Relaxed structures: Sc2Si2O7

In Sc2Si2O7, every Sc atom was replaced by Al or V. Each began in the structure of Sc2Si2O7, and the atoms and the lattice relaxed within its symmetry.

Sc2Si2O7 (Fd-3m), relaxed in LDA (GPAW):
{"group": "Fd-3m", "origin": 2, "cell": {"a": 9.219}, "sites": [["O", "8b", 0.125, 0.125, 0.625], ["O", "48f", 0.0755, 0.375, 0.375], ["Sc", "16d", 0, 0, 0.5], ["Si", "16c", 0, 0, 0]]}

Al2Si2O7 (Fd-3m), unstable to distortion according to a learned potential, relaxed in PBEsol (VASP):
{"group": "Fd-3m", "origin": 2, "cell": {"a": 9.017}, "sites": [["Al", "16d", 0, 0, 0.5], ["O", "8b", 0.125, 0.125, 0.625], ["O", "48f", 0.0801, 0.375, 0.375], ["Si", "16c", 0, 0, 0]]}

Al2Si2O7 (Fd-3m), unstable to distortion according to a learned potential, relaxed in LDA (GPAW):
{"group": "Fd-3m", "origin": 2, "cell": {"a": 8.974}, "sites": [["Al", "16c", 0, 0, 0], ["O", "8a", 0.125, 0.125, 0.125], ["O", "48f", 0.0806, 0.375, 0.875], ["Si", "16d", 0, 0, 0.5]]}

Al2Si2O7 (Fd-3m), unstable to distortion according to a learned potential, relaxed in rSCAN (VASP):
{"group": "Fd-3m", "origin": 2, "cell": {"a": 8.973}, "sites": [["Al", "16d", 0, 0, 0.5], ["O", "8b", 0.125, 0.125, 0.625], ["O", "48f", 0.0797, 0.375, 0.375], ["Si", "16c", 0, 0, 0]]}

V2Si2O7 (Fd-3m), spin-polarized, relaxed in rSCAN (VASP):
{"group": "Fd-3m", "origin": 2, "cell": {"a": 9.104}, "sites": [["O", "8b", 0.125, 0.125, 0.625], ["O", "48f", 0.0774, 0.375, 0.375], ["Si", "16c", 0, 0, 0], ["V", "16d", 0, 0, 0.5]]}

Al2Si2O7 (Fd-3m), held on the lattice of Sc2Si2O7, relaxed in r2SCAN (VASP):
{"group": "Fd-3m", "origin": 2, "cell": {"a": 9.301}, "sites": [["Al", "16c", 0, 0, 0], ["O", "8a", 0.125, 0.125, 0.125], ["O", "48f", 0.0779, 0.375, 0.875], ["Si", "16d", 0, 0, 0.5]]}

Al2Si2O7 (Fd-3m), held on the lattice of Sc2Si2O7, relaxed in PBEsol (VASP):
{"group": "Fd-3m", "origin": 2, "cell": {"a": 9.292}, "sites": [["Al", "16d", 0, 0, 0.5], ["O", "8b", 0.125, 0.125, 0.625], ["O", "48f", 0.0785, 0.375, 0.375], ["Si", "16c", 0, 0, 0]]}

Al2Si2O7 (Fd-3m), held on the lattice of Sc2Si2O7, relaxed in rSCAN (VASP):
{"group": "Fd-3m", "origin": 2, "cell": {"a": 9.282}, "sites": [["Al", "16d", 0, 0, 0.5], ["O", "8b", 0.125, 0.125, 0.625], ["O", "48f", 0.078, 0.375, 0.375], ["Si", "16c", 0, 0, 0]]}
